Relaxed structures: MgPb

Biaxial strain was applied to MgPb in the (001) plane. Positive strain is tensile. Indices refer to the conventional cell of the ordered crystal (Pmma). On the cubic axes of the simpler crystal in which Mg and Pb aren't told apart, (001) is of the type {110}. The atoms and the rest of the lattice relaxed, so that the only stress is the imposed one.

MgPb (Pmma), relaxed in revPBE (Quantum ESPRESSO):
{"group": "Pmma", "cell": {"a": 5.463, "b": 3.663, "c": 5.464}, "sites": [["Mg", "2f", 0.25, 0.5, 0.7541], ["Pb", "2e", 0.25, 0, 0.2536]]}

MgPb (Pmma), relaxed in r2SCAN (VASP):
{"group": "Pmma", "cell": {"a": 5.36, "b": 3.558, "c": 5.36}, "sites": [["Mg", "2f", 0.25, 0.5, 0.7542], ["Pb", "2e", 0.25, 0, 0.2537]]}

MgPb (Pmma), relaxed in PBE (SIESTA):
{"group": "Pmma", "cell": {"a": 5.457, "b": 3.629, "c": 5.456}, "sites": [["Mg", "2f", 0.25, 0.5, 0.7512], ["Pb", "2e", 0.25, 0, 0.2511]]}

MgPb (Pmma), -1.5% biaxial strain in the (001) plane, relaxed in PBEsol (VASP):
{"group": "Pmma", "cell": {"a": 5.254, "b": 3.491, "c": 5.393}, "sites": [["Mg", "2f", 0.25, 0.5, 0.7552], ["Pb", "2e", 0.25, 0, 0.2546]]}

MgPb (Pmma), -1.5% biaxial strain in the (001) plane, relaxed in r2SCAN (VASP):
{"group": "Pmma", "cell": {"a": 5.28, "b": 3.505, "c": 5.429}, "sites": [["Mg", "2f", 0.25, 0.5, 0.7564], ["Pb", "2e", 0.25, 0, 0.2553]]}

MgPb (Pmma), -1.5% biaxial strain in the (001) plane, relaxed in PBE (SIESTA) (doubtful: the cells may differ in a second way, such as a distortion that only some of them made, so their differences needn't come from the stated change):
{"group": "Pmma", "cell": {"a": 5.374, "b": 3.571, "c": 5.525}, "sites": [["Mg", "2f", 0.25, 0.5, 0.789], ["Pb", "2e", 0.25, 0, 0.2806]]}

MgPb (Pmma), +1.5% biaxial strain in the (001) plane, relaxed in PBEsol (VASP):
{"group": "Pmma", "cell": {"a": 5.414, "b": 3.598, "c": 5.272}, "sites": [["Mg", "2f", 0.25, 0.5, 0.7537], ["Pb", "2e", 0.25, 0, 0.2535]]}

MgPb (Pmma), +1.5% biaxial strain in the (001) plane, relaxed in r2SCAN (VASP):
{"group": "Pmma", "cell": {"a": 5.44, "b": 3.612, "c": 5.288}, "sites": [["Mg", "2f", 0.25, 0.5, 0.7557], ["Pb", "2e", 0.25, 0, 0.2552]]}

MgPb (Pmma), +1.5% biaxial strain in the (001) plane, relaxed in PBE (SIESTA):
{"group": "Pmma", "cell": {"a": 5.538, "b": 3.679, "c": 5.384}, "sites": [["Mg", "2f", 0.25, 0.5, 0.7539], ["Pb", "2e", 0.25, 0, 0.2536]]}

MgPb (Pmma), +3% biaxial strain in the (001) plane, relaxed in PBEsol (VASP):
{"group": "Pmma", "cell": {"a": 5.494, "b": 3.651, "c": 5.136}, "sites": [["Mg", "2f", 0.25, 0.5, 0.7539], ["Pb", "2e", 0.25, 0, 0.2538]]}

MgPb (Pmma), +3% biaxial strain in the (001) plane, relaxed in revPBE (Quantum ESPRESSO):
{"group": "Pmma", "cell": {"a": 5.635, "b": 3.762, "c": 5.269}, "sites": [["Mg", "2f", 0.25, 0.5, 0.754], ["Pb", "2e", 0.25, 0, 0.2536]]}

MgPb (Pmma), +3% biaxial strain in the (001) plane, relaxed in r2SCAN (VASP):
{"group": "Pmma", "cell": {"a": 5.521, "b": 3.665, "c": 5.128}, "sites": [["Mg", "2f", 0.25, 0.5, 0.7534], ["Pb", "2e", 0.25, 0, 0.2531]]}

MgPb (Pmma), +3% biaxial strain in the (001) plane, relaxed in PBE (SIESTA):
{"group": "Pmma", "cell": {"a": 5.62, "b": 3.734, "c": 5.287}, "sites": [["Mg", "2f", 0.25, 0.5, 0.7565], ["Pb", "2e", 0.25, 0, 0.2562]]}

MgPb (Pmma), +3% biaxial strain in the (001) plane, other dimensions held, relaxed in PBEsol (VASP):
{"group": "Pmma", "cell": {"a": 5.494, "b": 3.651, "c": 5.335}, "sites": [["Mg", "2f", 0.25, 0.5, 0.7538], ["Pb", "2e", 0.25, 0, 0.2537]]}

MgPb (Pmma), +3% biaxial strain in the (001) plane, other dimensions held, relaxed in r2SCAN (VASP):
{"group": "Pmma", "cell": {"a": 5.521, "b": 3.665, "c": 5.36}, "sites": [["Mg", "2f", 0.25, 0.5, 0.7548], ["Pb", "2e", 0.25, 0, 0.2545]]}

MgPb (Pmma), +3% biaxial strain in the (001) plane, other dimensions held, relaxed in PBE (SIESTA):
{"group": "Pmma", "cell": {"a": 5.62, "b": 3.734, "c": 5.455}, "sites": [["Mg", "2f", 0.25, 0.5, 0.7528], ["Pb", "2e", 0.25, 0, 0.2527]]}
